Relaxed structures: Ba3Nb2O8

In Ba3Nb2O8, one Nb atom in 4 was replaced by Hf or Ta. All runs used one cell of 26 atoms, in which the atoms and the lattice relaxed.

Ba3Nb2O8 (R-3m), relaxed in GAM (VASP):
{"group": "R-3m", "cell": {"a": 6.182, "c": 21.382}, "sites": [["Ba", "3a", 0, 0, 0], ["Ba", "6c", 0, 0, 0.1991], ["Nb", "6c", 0, 0, 0.4053], ["O", "6c", 0, 0, 0.3198], ["O", "18h", 0.0059, 0.503, 0.2331]]}

Ba3Nb2O8 (R-3m), relaxed in r2SCAN+D3(BJ) (our DFT code):
{"group": "R-3m", "cell": {"a": 6.025, "c": 21.34}, "sites": [["Ba", "3a", 0, 0, 0], ["Ba", "6c", 0, 0, 0.1994], ["Nb", "6c", 0, 0, 0.4056], ["O", "6c", 0, 0, 0.3195], ["O", "18h", 0.0006, 0.5003, 0.768]]}

Ba3Nb2O8 (R-3m), relaxed in AM05 (SIESTA):
{"group": "R-3m", "cell": {"a": 6.045, "c": 21.342}, "sites": [["Ba", "3a", 0, 0, 0], ["Ba", "6c", 0, 0, 0.2003], ["Nb", "6c", 0, 0, 0.4064], ["O", "6c", 0, 0, 0.3203], ["O", "18h", 0.0019, 0.5009, 0.7684]]}

Hf substituting for Nb in Ba3Nb2O8 (R-3m), 1 in 4, spin-polarized, relaxed in r2SCAN (our DFT code):
26
Lattice="-6.0795 0 0 3.0397 -5.265 0 3.0397 -1.755 14.3007" pbc="T T T"
Ba 0 0 0
O 0 -3.51 0.296
Nb -3.04 -1.755 1.55
O -3.04 -3.505 2.161
O -4.556 -0.88 2.161
O -1.524 -0.88 2.161
Ba 0 -3.51 2.872
Ba 3.04 -5.265 4.235
O 0 -5.275 4.973
O -1.529 -2.627 4.973
O 1.529 -2.627 4.973
Nb -3.04 -1.755 5.596
O 3.04 -5.265 6.771
Ba 0 -3.51 7.141
O -3.04 -1.755 7.439
Hf 3.04 -5.265 8.698
O -1.461 -4.354 9.356
O 1.461 -4.354 9.356
O 0 -1.823 9.356
Ba -3.04 -1.755 10.046
Ba 0 -3.51 11.432
O 1.526 -6.139 12.144
O 4.554 -6.139 12.144
O 3.04 -3.517 12.144
Nb 3.04 -5.265 12.759
O 0 -3.51 14.021

Hf substituting for Nb in Ba3Nb2O8 (R-3m), 1 in 4, spin-polarized, relaxed in PBEsol (our DFT code):
26
Lattice="-6.0271 0 0 3.0136 -5.2197 0 3.0136 -1.7399 14.1649" pbc="T T T"
Ba 0 0 0.003
O 0 -3.48 0.305
Nb -3.014 -1.74 1.538
O -3.014 -3.49 2.145
O -4.529 -0.865 2.145
O -1.498 -0.865 2.145
Ba 0 -3.48 2.852
Ba 3.014 -5.22 4.2
O 0 -5.216 4.919
O -1.504 -2.612 4.919
O 1.504 -2.612 4.919
Nb -3.014 -1.74 5.541
O 3.014 -5.22 6.696
Ba 0 -3.48 7.082
O -3.014 -1.74 7.381
Hf 3.014 -5.22 8.617
O -1.436 -4.309 9.272
O 1.436 -4.309 9.272
O 0 -1.822 9.272
Ba -3.014 -1.74 9.948
Ba 0 -3.48 11.314
O 1.5 -6.093 12.023
O 4.527 -6.093 12.023
O 3.014 -3.472 12.023
Nb 3.014 -5.22 12.635
O 0 -3.48 13.875

Hf substituting for Nb in Ba3Nb2O8 (R-3m), 1 in 4, spin-polarized, relaxed in GAM (VASP):
26
Lattice="-6.2159 0 0 3.108 -5.3832 0 3.108 -1.7944 14.2871" pbc="T T T"
O 0 -3.589 0.297
Nb -3.108 -1.794 1.54
O -3.108 -3.553 2.138
O -4.631 -0.915 2.138
O -1.585 -0.915 2.138
Ba 0 -3.589 2.875
Ba 3.108 -5.383 4.217
O 0 -5.424 4.987
O -1.589 -2.671 4.987
O 1.589 -2.671 4.987
Nb -3.108 -1.794 5.594
O 3.108 -5.383 6.766
Ba 0 -3.589 7.146
O -3.108 -1.794 7.428
Hf 3.108 -5.383 8.698
O -1.517 -4.465 9.331
O 1.517 -4.465 9.331
O 0 -1.837 9.331
Ba -3.108 -1.794 10.042
Ba 0 -3.589 11.399
O 1.587 -6.261 12.154
O 4.629 -6.261 12.154
O 3.108 -3.627 12.154
Nb 3.108 -5.383 12.755
O 0 -3.589 14.008
Ba -3.108 -1.794 14.282

Hf substituting for Nb in Ba3Nb2O8 (R-3m), 1 in 4, spin-polarized, relaxed in r2SCAN+D3(BJ) (our DFT code):
26
Lattice="-6.0394 0 0 3.0197 -5.2303 0 3.0197 -1.7434 14.2961" pbc="T T T"
Ba 0 0 0.002
O 0 -3.487 0.298
Nb -3.02 -1.743 1.55
O -3.02 -3.489 2.165
O -4.532 -0.871 2.165
O -1.508 -0.871 2.165
Ba 0 -3.487 2.867
Ba 3.02 -5.23 4.239
O 0 -5.233 4.968
O -1.513 -2.614 4.968
O 1.513 -2.614 4.968
Nb -3.02 -1.743 5.595
O 3.02 -5.23 6.768
Ba 0 -3.487 7.135
O -3.02 -1.743 7.439
Hf 3.02 -5.23 8.691
O -1.445 -4.321 9.356
O 1.445 -4.321 9.356
O 0 -1.818 9.356
Ba -3.02 -1.743 10.038
Ba 0 -3.487 11.437
O 1.51 -6.102 12.136
O 4.53 -6.102 12.136
O 3.02 -3.487 12.136
Nb 3.02 -5.23 12.756
O 0 -3.487 14.015

Hf substituting for Nb in Ba3Nb2O8 (R-3m), 1 in 4, spin-polarized, relaxed in AM05 (SIESTA):
26
Lattice="-6.0662 0 0 3.0331 -5.2535 0 3.0331 -1.7512 14.2699" pbc="T T T"
Ba 0 0 0.001
O 0 -3.502 0.281
Nb -3.033 -1.751 1.564
O -3.033 -3.511 2.169
O -4.557 -0.871 2.169
O -1.509 -0.871 2.169
Ba 0 -3.502 2.847
Ba 3.033 -5.253 4.255
O 0 -5.251 4.948
O -1.515 -2.628 4.948
O 1.515 -2.628 4.948
Nb -3.033 -1.751 5.565
O 3.033 -5.253 6.781
Ba 0 -3.502 7.142
O -3.033 -1.751 7.409
Hf 3.033 -5.253 8.704
O -1.451 -4.34 9.345
O 1.451 -4.34 9.345
O 0 -1.827 9.345
Ba -3.033 -1.751 10
Ba 0 -3.502 11.414
O 1.511 -6.132 12.104
O 4.555 -6.132 12.104
O 3.033 -3.496 12.104
Nb 3.033 -5.253 12.712
O 0 -3.502 14.002

Ta substituting for Nb in Ba3Nb2O8 (R-3m), 1 in 4, relaxed in r2SCAN (our DFT code):
26
Lattice="-6.0652 0 0 3.0326 -5.2526 0 3.0326 -1.7509 14.2402" pbc="T T T"
Ba 0 0 0.001
O 0 -3.502 0.293
Nb -3.033 -1.751 1.543
O -3.033 -3.498 2.16
O -4.545 -0.877 2.16
O -1.52 -0.877 2.16
Ba 0 -3.502 2.864
Ba 3.033 -5.253 4.256
O 0 -5.257 4.959
O -1.52 -2.624 4.959
O 1.52 -2.624 4.959
Nb -3.033 -1.751 5.577
O 3.033 -5.253 6.824
Ba 0 -3.502 7.119
O -3.033 -1.751 7.414
Ta 3.033 -5.253 8.664
O -1.519 -4.379 9.281
O 1.519 -4.379 9.281
O 0 -1.747 9.281
Ba -3.033 -1.751 9.987
Ba 0 -3.502 11.375
O 1.52 -6.126 12.079
O 4.545 -6.126 12.079
O 3.033 -3.506 12.079
Nb 3.033 -5.253 12.697
O 0 -3.502 13.947

Ta substituting for Nb in Ba3Nb2O8 (R-3m), 1 in 4, relaxed in PBEsol (our DFT code):
26
Lattice="-6.0137 0 0 3.0068 -5.208 0 3.0068 -1.736 14.112" pbc="T T T"
Ba 0 0 0.001
O 0 -3.472 0.304
Nb -3.007 -1.736 1.531
O -3.007 -3.482 2.145
O -4.519 -0.863 2.145
O -1.495 -0.863 2.145
Ba 0 -3.472 2.843
Ba 3.007 -5.208 4.212
O 0 -5.199 4.91
O -1.495 -2.609 4.91
O 1.495 -2.609 4.91
Nb -3.007 -1.736 5.525
O 3.007 -5.208 6.747
Ba 0 -3.472 7.053
O -3.007 -1.736 7.36
Ta 3.007 -5.208 8.587
O -1.492 -4.333 9.203
O 1.492 -4.333 9.203
O 0 -1.749 9.203
Ba -3.007 -1.736 9.902
Ba 0 -3.472 11.269
O 1.495 -6.081 11.967
O 4.519 -6.081 11.967
O 3.007 -3.462 11.967
Nb 3.007 -5.208 12.582
O 0 -3.472 13.809

Ta substituting for Nb in Ba3Nb2O8 (R-3m), 1 in 4, relaxed in GAM (VASP):
26
Lattice="-6.1869 0 0 3.0934 -5.358 0 3.0934 -1.786 14.2485" pbc="T T T"
Ba 0 0 0.002
O 0 -3.572 0.292
Nb -3.093 -1.786 1.536
O -3.093 -3.539 2.142
O -4.612 -0.909 2.142
O -1.575 -0.909 2.142
Ba 0 -3.572 2.87
Ba 3.093 -5.358 4.255
O 0 -5.391 4.981
O -1.575 -2.662 4.981
O 1.575 -2.662 4.981
Nb -3.093 -1.786 5.588
O 3.093 -5.358 6.826
Ba 0 -3.572 7.121
O -3.093 -1.786 7.417
Ta 3.093 -5.358 8.662
O -1.572 -4.48 9.268
O 1.572 -4.48 9.268
O 0 -1.757 9.268
Ba -3.093 -1.786 9.998
Ba 0 -3.572 11.378
O 1.575 -6.235 12.106
O 4.612 -6.235 12.106
O 3.093 -3.605 12.106
Nb 3.093 -5.358 12.713
O 0 -3.572 13.957

Ta substituting for Nb in Ba3Nb2O8 (R-3m), 1 in 4, relaxed in r2SCAN+D3(BJ) (our DFT code):
26
Lattice="-6.0287 0 0 3.0143 -5.221 0 3.0143 -1.7403 14.2235" pbc="T T T"
Ba 0 0 0.001
O 0 -3.481 0.296
Nb -3.014 -1.74 1.54
O -3.014 -3.483 2.161
O -4.524 -0.869 2.161
O -1.505 -0.869 2.161
Ba 0 -3.481 2.859
Ba 3.014 -5.221 4.254
O 0 -5.219 4.95
O -1.505 -2.612 4.95
O 1.505 -2.612 4.95
Nb -3.014 -1.74 5.571
O 3.014 -5.221 6.813
Ba 0 -3.481 7.11
O -3.014 -1.74 7.408
Ta 3.014 -5.221 8.653
O -1.504 -4.349 9.273
O 1.505 -4.349 9.273
O 0 -1.743 9.273
Ba -3.014 -1.74 9.973
Ba 0 -3.481 11.364
O 1.505 -6.092 12.063
O 4.524 -6.092 12.063
O 3.014 -3.478 12.063
Nb 3.014 -5.221 12.683
O 0 -3.481 13.928

Ta substituting for Nb in Ba3Nb2O8 (R-3m), 1 in 4, relaxed in AM05 (SIESTA):
26
Lattice="-6.0481 0 0 3.024 -5.2378 0 3.024 -1.7459 14.2259" pbc="T T T"
Ba 0 0 0.002
O 0 -3.492 0.28
Nb -3.024 -1.746 1.559
O -3.024 -3.501 2.17
O -4.544 -0.868 2.17
O -1.504 -0.868 2.17
Ba 0 -3.492 2.842
Ba 3.024 -5.238 4.273
O 0 -5.229 4.942
O -1.504 -2.623 4.942
O 1.504 -2.623 4.942
Nb -3.024 -1.746 5.554
O 3.024 -5.238 6.833
Ba 0 -3.492 7.112
O -3.024 -1.746 7.393
Ta 3.024 -5.238 8.671
O -1.505 -4.361 9.282
O 1.505 -4.361 9.282
O 0 -1.754 9.282
Ba -3.024 -1.746 9.957
Ba 0 -3.492 11.383
O 1.504 -6.115 12.056
O 4.544 -6.115 12.056
O 3.024 -3.483 12.056
Nb 3.024 -5.238 12.668
O 0 -3.492 13.947
